Relaxed structures: Ba7In3O2

In Ba7In3O2, every In atom was replaced by Al, Ga or Y. Each began in the structure of Ba7In3O2, and the atoms and the lattice relaxed within its symmetry.

Ba7In3O2 (Cmmm), relaxed in r2SCAN:
{"group": "Cmmm", "cell": {"a": 5.411, "b": 26.663, "c": 5.578}, "sites": [["Ba", "2a", 0, 0, 0], ["Ba", "4i", 0, 0.2042, 0], ["Ba", "4i", 0, 0.4006, 0], ["Ba", "4j", 0, 0.1061, 0.5], ["In", "2c", 0, 0.5, 0.5], ["In", "4j", 0, 0.2921, 0.5], ["O", "4i", 0, 0.1041, 0]]}

Ba7In3O2 (Cmmm), relaxed in HSE06:
{"group": "Cmmm", "cell": {"a": 5.391, "b": 26.749, "c": 5.603}, "sites": [["Ba", "2a", 0, 0, 0], ["Ba", "4i", 0, 0.2035, 0], ["Ba", "4i", 0, 0.4002, 0], ["Ba", "4j", 0, 0.1058, 0.5], ["In", "2c", 0, 0.5, 0.5], ["In", "4j", 0, 0.2912, 0.5], ["O", "4i", 0, 0.1041, 0]]}

Ba7Al3O2 (Cmmm), unstable to distortion according to a learned potential, relaxed in r2SCAN:
{"group": "Cmmm", "cell": {"a": 5.32, "b": 26.438, "c": 5.556}, "sites": [["Al", "2c", 0, 0.5, 0.5], ["Al", "4j", 0, 0.2877, 0.5], ["Ba", "2a", 0, 0, 0], ["Ba", "4i", 0, 0.2053, 0], ["Ba", "4i", 0, 0.4009, 0], ["Ba", "4j", 0, 0.1084, 0.5], ["O", "4i", 0, 0.1047, 0]]}

Ba7Al3O2 (Cmmm), unstable to distortion according to a learned potential, relaxed in HSE06:
{"group": "Cmmm", "cell": {"a": 5.296, "b": 26.48, "c": 5.566}, "sites": [["Al", "2c", 0, 0.5, 0.5], ["Al", "4j", 0, 0.2869, 0.5], ["Ba", "2a", 0, 0, 0], ["Ba", "4i", 0, 0.2051, 0], ["Ba", "4i", 0, 0.4004, 0], ["Ba", "4j", 0, 0.1085, 0.5], ["O", "4i", 0, 0.1048, 0]]}

Ba7Ga3O2 (Cmmm), unstable to distortion according to a learned potential, relaxed in r2SCAN:
{"group": "Cmmm", "cell": {"a": 5.368, "b": 26.089, "c": 5.413}, "sites": [["Ba", "2a", 0, 0, 0], ["Ba", "4i", 0, 0.2077, 0], ["Ba", "4i", 0, 0.4016, 0], ["Ba", "4j", 0, 0.11, 0.5], ["Ga", "2c", 0, 0.5, 0.5], ["Ga", "4j", 0, 0.2929, 0.5], ["O", "4i", 0, 0.1051, 0]]}

Ba7Ga3O2 (Cmmm), unstable to distortion according to a learned potential, relaxed in HSE06:
{"group": "Cmmm", "cell": {"a": 5.353, "b": 26.186, "c": 5.44}, "sites": [["Ba", "2a", 0, 0, 0], ["Ba", "4i", 0, 0.207, 0], ["Ba", "4i", 0, 0.401, 0], ["Ba", "4j", 0, 0.1092, 0.5], ["Ga", "2c", 0, 0.5, 0.5], ["Ga", "4j", 0, 0.2916, 0.5], ["O", "4i", 0, 0.105, 0]]}

Ba7Y3O2 (Cmmm), relaxed in r2SCAN (doubtful: it relaxed to a cell whose proportions differ from the given one's by over 8%):
{"group": "Cmmm", "cell": {"a": 5.422, "b": 31.375, "c": 5.524}, "sites": [["Ba", "2a", 0, 0, 0], ["Ba", "4i", 0, 0.1902, 0], ["Ba", "4i", 0, 0.4003, 0], ["Ba", "4j", 0, 0.1012, 0.5], ["O", "4i", 0, 0.1044, 0], ["Y", "2c", 0, 0.5, 0.5], ["Y", "4j", 0, 0.2884, 0.5]]}

Ba7Y3O2 (Cmmm), held on the lattice of Ba7In3O2, relaxed in PBEsol:
{"group": "Cmmm", "cell": {"a": 5.332, "b": 26.181, "c": 5.482}, "sites": [["Ba", "2a", 0, 0, 0], ["Ba", "4i", 0, 0.1993, 0], ["Ba", "4i", 0, 0.3999, 0], ["Ba", "4j", 0, 0.1026, 0.5], ["O", "4i", 0, 0.1017, 0], ["Y", "2c", 0, 0.5, 0.5], ["Y", "4j", 0, 0.2926, 0.5]]}

Ba7Y3O2 (Cmmm), held on the lattice of Ba7In3O2, relaxed in r2SCAN:
{"group": "Cmmm", "cell": {"a": 5.411, "b": 26.662, "c": 5.578}, "sites": [["Ba", "2a", 0, 0, 0], ["Ba", "4i", 0, 0.199, 0], ["Ba", "4i", 0, 0.4002, 0], ["Ba", "4j", 0, 0.1033, 0.5], ["O", "4i", 0, 0.1015, 0], ["Y", "2c", 0, 0.5, 0.5], ["Y", "4j", 0, 0.2917, 0.5]]}

Ba7Y3O2 (Cmmm), held on the lattice of Ba7In3O2, relaxed in HSE06:
{"group": "Cmmm", "cell": {"a": 5.39, "b": 26.744, "c": 5.602}, "sites": [["Ba", "2a", 0, 0, 0], ["Ba", "4i", 0, 0.1979, 0], ["Ba", "4i", 0, 0.4, 0], ["Ba", "4j", 0, 0.1031, 0.5], ["O", "4i", 0, 0.101, 0], ["Y", "2c", 0, 0.5, 0.5], ["Y", "4j", 0, 0.292, 0.5]]}
